Relaxed structures: BeAg2GeSe4

In BeAg2GeSe4, one Se atom in 16 was replaced by Cl, Br or Bi. All runs used one cell of 32 atoms, in which the atoms and the lattice relaxed.

BeAg2GeSe4 (I-4), relaxed in HSE06:
{"group": "I-4", "cell": {"a": 5.94, "c": 10.48}, "sites": [["Ag", "2a", 0, 0, 0], ["Ag", "2c", 0, 0.5, 0.25], ["Be", "2b", 0, 0, 0.5], ["Ge", "2d", 0, 0.5, 0.75], ["Se", "8g", 0.2002, 0.2419, 0.6184]]}

Cl substituting for Se in BeAg2GeSe4 (I-4), 1 in 16, spin-polarized, relaxed in HSE06:
32
Lattice="-5.9824 -5.9028 -0.092 -5.956 5.8764 -0.0525 -0.1455 -5.9255 -10.6741" pbc="T T T"
Ag -6.165 -0.148 -10.709
Be -3.113 -2.973 -10.645
Cl -7.944 -4.235 -9.864
Se -4.519 -7.702 -9.467
Se -1.652 -4.147 -9.394
Se -4.54 -1.801 -9.429
Ge -6.096 -8.846 -8.109
Ag -9.148 -6 -8.049
Ag -3.041 -6.009 -7.985
Ge -5.951 -3.053 -7.919
Se -7.201 -7.225 -6.745
Se -10.823 -4.437 -6.728
Se -7.143 -1.411 -6.603
Se -4.654 -4.496 -6.487
Ag -8.971 -2.957 -5.499
Be -5.949 -5.911 -5.367
Ag -2.916 -2.842 -5.309
Be -6.011 0.042 -5.348
Se -7.476 -4.739 -4.194
Se -10.537 -1.271 -4.161
Se -4.56 -1.14 -4.105
Se -7.453 1.199 -4.085
Ag -6.111 -2.895 -2.848
Ge -9.054 -0.01 -2.787
Ge -3.018 0.002 -2.688
Ag -6.001 2.915 -2.635
Se -4.406 -4.384 -1.448
Se -7.84 -1.518 -1.385
Se -1.886 -1.552 -1.286
Se -4.178 1.535 -1.262
Ag -5.863 -0.233 -0.304
Be -3.143 -3.086 -0.16

Cl substituting for Se in BeAg2GeSe4 (I-4), 1 in 16, spin-polarized, relaxed in PBEsol:
32
Lattice="-5.8663 -5.7828 -0.0773 -5.8533 5.7701 -0.0499 -0.1207 -5.8006 -10.6942" pbc="T T T"
Be -3.047 -2.91 -10.656
Ag -5.993 -0.127 -10.712
Cl -7.782 -4.211 -9.873
Se -4.382 -7.496 -9.47
Se -1.62 -4.119 -9.43
Se -4.439 -1.735 -9.434
Ge -5.968 -8.662 -8.111
Ag -8.977 -5.847 -8.059
Ag -2.999 -5.848 -7.98
Ge -5.896 -3.044 -7.967
Se -7.091 -7.029 -6.747
Se -10.553 -4.33 -6.703
Se -7.04 -1.338 -6.647
Se -4.511 -4.385 -6.465
Ag -8.758 -2.861 -5.497
Be -5.809 -5.782 -5.361
Be -5.876 0.042 -5.368
Ag -2.809 -2.778 -5.326
Se -7.315 -4.596 -4.198
Se -10.356 -1.295 -4.162
Se -4.48 -1.178 -4.134
Se -7.287 1.219 -4.103
Ag -6.013 -2.809 -2.832
Ge -8.893 0.002 -2.778
Ge -2.969 0.004 -2.689
Ag -5.926 2.879 -2.635
Se -4.369 -4.267 -1.432
Se -7.66 -1.49 -1.349
Se -4.16 1.541 -1.265
Se -1.803 -1.518 -1.245
Ag -5.723 -0.24 -0.295
Be -3.076 -3.022 -0.142

Cl substituting for Se in BeAg2GeSe4 (I-4), 1 in 16, spin-polarized, relaxed in r2SCAN:
32
Lattice="-5.9793 -5.8867 -0.0878 -5.9528 5.8603 -0.0573 -0.1466 -5.9012 -10.6323" pbc="T T T"
Ag -6.155 -0.153 -10.664
Be -3.117 -2.956 -10.597
Cl -7.944 -4.252 -9.843
Se -4.511 -7.664 -9.428
Se -1.656 -4.145 -9.361
Se -4.535 -1.779 -9.38
Ge -6.098 -8.813 -8.078
Ag -9.136 -5.947 -8.021
Ag -3.053 -5.986 -7.946
Ge -5.96 -3.062 -7.899
Se -7.206 -7.178 -6.726
Se -10.811 -4.415 -6.698
Se -7.149 -1.401 -6.596
Se -4.633 -4.468 -6.445
Ag -8.951 -2.95 -5.494
Be -5.936 -5.888 -5.339
Ag -2.884 -2.826 -5.293
Be -6.006 0.039 -5.334
Se -7.468 -4.709 -4.171
Se -10.535 -1.29 -4.15
Se -4.553 -1.15 -4.1
Se -7.447 1.204 -4.072
Ag -6.116 -2.86 -2.835
Ge -9.06 -0.011 -2.779
Ge -3.019 0.006 -2.677
Ag -6.004 2.906 -2.621
Se -4.429 -4.365 -1.444
Se -7.835 -1.511 -1.369
Se -1.876 -1.549 -1.274
Se -4.193 1.538 -1.252
Ag -5.86 -0.237 -0.304
Be -3.146 -3.083 -0.162

Br substituting for Se in BeAg2GeSe4 (I-4), 1 in 16, spin-polarized, relaxed in HSE06:
32
Lattice="-5.9881 -5.914 -0.0976 -5.9657 5.8916 -0.0553 -0.1511 -5.9416 -10.6965" pbc="T T T"
Be -9.106 -8.891 -10.776
Ag -6.193 -0.153 -10.719
Br -7.895 -4.285 -9.826
Se -4.54 -7.706 -9.494
Se -4.553 -1.809 -9.463
Se -1.659 -4.152 -9.416
Ge -6.106 -8.871 -8.13
Ag -9.202 -6.079 -8.014
Ag -3.037 -6.029 -8.008
Ge -5.959 -3.052 -7.925
Se -7.201 -7.257 -6.749
Se -10.839 -4.438 -6.741
Se -7.153 -1.397 -6.611
Se -4.65 -4.516 -6.505
Ag -8.99 -2.942 -5.517
Be -5.948 -5.924 -5.385
Be -6.03 0.058 -5.356
Ag -2.94 -2.847 -5.32
Se -7.488 -4.746 -4.233
Se -10.556 -1.266 -4.166
Se -4.572 -1.129 -4.118
Se -7.469 1.217 -4.09
Ag -6.11 -2.916 -2.882
Ge -9.062 -0.007 -2.801
Ge -3.021 0.013 -2.712
Ag -5.999 2.913 -2.635
Se -4.419 -4.4 -1.456
Se -7.845 -1.533 -1.42
Se -1.892 -1.549 -1.31
Se -4.172 1.535 -1.272
Ag -5.874 -0.234 -0.322
Be -3.197 -3.033 -0.214

Br substituting for Se in BeAg2GeSe4 (I-4), 1 in 16, spin-polarized, relaxed in PBEsol:
32
Lattice="-5.8715 -5.8009 -0.0849 -5.8605 5.79 -0.0444 -0.1213 -5.8317 -10.7265" pbc="T T T"
Be -3.043 -2.924 -10.701
Ag -6.033 -0.122 -10.736
Br -7.727 -4.277 -9.817
Se -4.395 -7.517 -9.508
Se -1.625 -4.128 -9.455
Se -4.459 -1.751 -9.497
Ge -5.964 -8.708 -8.138
Ag -9.051 -5.994 -8
Ag -2.988 -5.883 -8.024
Ge -5.892 -3.025 -7.967
Se -7.077 -7.086 -6.752
Se -10.555 -4.349 -6.713
Se -7.052 -1.324 -6.643
Se -4.511 -4.424 -6.506
Ag -8.78 -2.852 -5.508
Be -5.81 -5.806 -5.384
Ag -2.856 -2.782 -5.358
Be -5.894 0.064 -5.365
Se -7.325 -4.612 -4.243
Se -10.367 -1.286 -4.162
Se -4.496 -1.171 -4.14
Se -7.306 1.249 -4.113
Ag -6.004 -2.853 -2.863
Ge -8.887 0.005 -2.79
Ge -2.964 0.007 -2.715
Ag -5.908 2.869 -2.637
Se -4.368 -4.291 -1.436
Se -7.654 -1.514 -1.388
Se -1.795 -1.524 -1.277
Se -4.142 1.533 -1.272
Ag -5.735 -0.236 -0.309
Be -3.116 -2.969 -0.19

Br substituting for Se in BeAg2GeSe4 (I-4), 1 in 16, spin-polarized, relaxed in r2SCAN:
32
Lattice="-5.9868 -5.8989 -0.1004 -5.965 5.8771 -0.0556 -0.154 -5.929 -10.6625" pbc="T T T"
Be -9.111 -8.869 -10.738
Ag -6.2 -0.155 -10.681
Br -7.905 -4.316 -9.8
Se -4.532 -7.676 -9.468
Se -1.668 -4.155 -9.383
Se -4.563 -1.799 -9.432
Ge -6.105 -8.849 -8.109
Ag -9.219 -6.081 -7.966
Ag -3.05 -6.024 -7.978
Ge -5.974 -3.066 -7.909
Se -7.197 -7.218 -6.738
Se -10.825 -4.421 -6.715
Se -7.156 -1.388 -6.603
Se -4.628 -4.493 -6.477
Ag -8.981 -2.923 -5.516
Be -5.936 -5.901 -5.365
Ag -2.921 -2.822 -5.316
Be -6.028 0.059 -5.339
Se -7.487 -4.717 -4.228
Se -10.561 -1.28 -4.153
Se -4.572 -1.139 -4.109
Se -7.471 1.227 -4.084
Ag -6.117 -2.898 -2.875
Ge -9.069 -0.006 -2.795
Ge -3.019 0.013 -2.704
Ag -6.002 2.892 -2.621
Se -4.438 -4.381 -1.454
Se -7.841 -1.532 -1.416
Se -1.876 -1.548 -1.304
Se -4.181 1.533 -1.262
Ag -5.866 -0.25 -0.344
Be -3.194 -3.028 -0.215

Bi substituting for Se in BeAg2GeSe4 (I-4), 1 in 16, spin-polarized, relaxed in HSE06:
32
Lattice="-5.9787 -5.954 -0.0588 -5.9776 5.9525 -0.073 -0.121 -5.9404 -10.5905" pbc="T T T"
Be -3.117 -2.934 -10.585
Ag -6.122 -0.07 -10.627
Bi -7.752 -4.388 -9.54
Se -1.628 -4.124 -9.357
Se -4.49 -7.712 -9.332
Se -4.535 -1.762 -9.349
Ge -6.058 -8.927 -8.009
Ge -6.066 -3.015 -7.974
Ag -2.999 -5.948 -7.907
Ag -9.097 -6.199 -7.804
Se -10.809 -4.479 -6.677
Se -7.181 -1.391 -6.584
Se -7.154 -7.418 -6.525
Se -4.765 -4.463 -6.548
Ag -9.036 -2.908 -5.447
Be -5.959 -5.9 -5.346
Ag -3.045 -2.938 -5.26
Be -6.028 0.055 -5.34
Se -7.487 -4.708 -4.2
Se -10.562 -1.17 -4.134
Se -4.573 -1.111 -4.083
Se -7.457 1.248 -4.082
Ag -6.065 -2.935 -2.814
Ge -9.032 0.038 -2.773
Ge -3.006 0.064 -2.714
Ag -5.99 2.988 -2.657
Se -4.343 -4.398 -1.382
Se -7.844 -1.527 -1.394
Se -1.863 -1.496 -1.31
Se -4.2 1.569 -1.271
Ag -5.844 -0.24 -0.255
Be -3.148 -2.918 -0.22

Bi substituting for Se in BeAg2GeSe4 (I-4), 1 in 16, spin-polarized, relaxed in PBEsol (doubtful):
32
Lattice="-5.8744 -5.8148 -0.0291 -5.8371 5.777 -0.0514 -0.0895 -5.7767 -10.7446" pbc="T T T"
Ag -5.963 -0.131 -10.762
Be -3.04 -2.861 -10.732
Bi -7.572 -4.374 -9.702
Se -1.565 -4.063 -9.531
Se -4.271 -7.527 -9.383
Se -4.398 -1.689 -9.443
Ge -5.935 -8.712 -8.085
Ge -5.949 -2.982 -8.076
Ag -2.887 -5.725 -8.015
Ag -8.944 -5.958 -7.896
Se -7.056 -1.353 -6.658
Se -7.055 -7.175 -6.621
Se -10.555 -4.38 -6.642
Se -4.599 -4.366 -6.615
Ag -8.8 -2.845 -5.478
Be -5.813 -5.759 -5.402
Ag -2.934 -2.824 -5.371
Be -5.894 0.028 -5.376
Se -7.287 -4.554 -4.24
Se -10.35 -1.24 -4.157
Se -4.472 -1.151 -4.131
Se -7.28 1.248 -4.121
Ag -5.975 -2.803 -2.808
Ge -8.843 0.015 -2.786
Ge -2.907 0.062 -2.753
Ag -5.843 2.891 -2.674
Se -4.374 -4.312 -1.385
Se -7.646 -1.498 -1.318
Se -1.791 -1.521 -1.303
Se -4.153 1.513 -1.268
Be -3.164 -2.866 -0.276
Ag -5.627 -0.305 -0.164

Bi substituting for Se in BeAg2GeSe4 (I-4), 1 in 16, spin-polarized, relaxed in r2SCAN:
32
Lattice="-5.984 -5.938 -0.0587 -5.9802 5.9338 -0.071 -0.1208 -5.9247 -10.5649" pbc="T T T"
Be -3.125 -2.926 -10.553
Ag -6.137 -0.09 -10.602
Bi -7.755 -4.42 -9.517
Se -4.483 -7.677 -9.309
Se -1.629 -4.124 -9.341
Se -4.536 -1.742 -9.319
Ge -6.063 -8.9 -7.994
Ge -6.076 -3.018 -7.96
Ag -2.991 -5.933 -7.891
Ag -9.113 -6.175 -7.754
Se -10.812 -4.463 -6.646
Se -7.195 -1.388 -6.567
Se -7.162 -7.389 -6.507
Se -4.748 -4.453 -6.536
Ag -9.038 -2.901 -5.433
Be -5.954 -5.878 -5.332
Ag -3.046 -2.915 -5.263
Be -6.038 0.056 -5.321
Se -7.481 -4.678 -4.192
Se -10.573 -1.184 -4.123
Se -4.575 -1.115 -4.074
Se -7.465 1.263 -4.071
Ag -6.065 -2.911 -2.803
Ge -9.045 0.041 -2.769
Ge -2.996 0.063 -2.707
Ag -5.984 2.972 -2.642
Se -4.373 -4.388 -1.376
Se -7.847 -1.531 -1.392
Se -1.854 -1.513 -1.303
Se -4.209 1.563 -1.262
Ag -5.849 -0.25 -0.274
Be -3.158 -2.922 -0.217
